Relaxed structures: ZrCuSi2

Films of ZrCuSi2 with (100) faces were cut to different thicknesses. Each has the bulk's composition, and bare surfaces. Indices refer to the conventional cell of the ordered crystal (P4/nmm). The in-plane lattice was held at the bulk's, and all atoms relaxed.

The (100) surface of ZrCuSi2 (P4/nmm), 3.7 Å film, relaxed in PBEsol (Quantum ESPRESSO):
8
Lattice="3.677 0 0 0 8.937 0 0 0 14.8396" pbc="T T F"
Cu 1.838 8.658 6.02
Si 0 0.878 6.46
Si 1.838 4.73 6.76
Zr 0 6.762 6.907
Zr 1.838 2.175 7.933
Si 0 4.207 8.08
Si 1.838 8.059 8.379
Cu 0 0.279 8.82
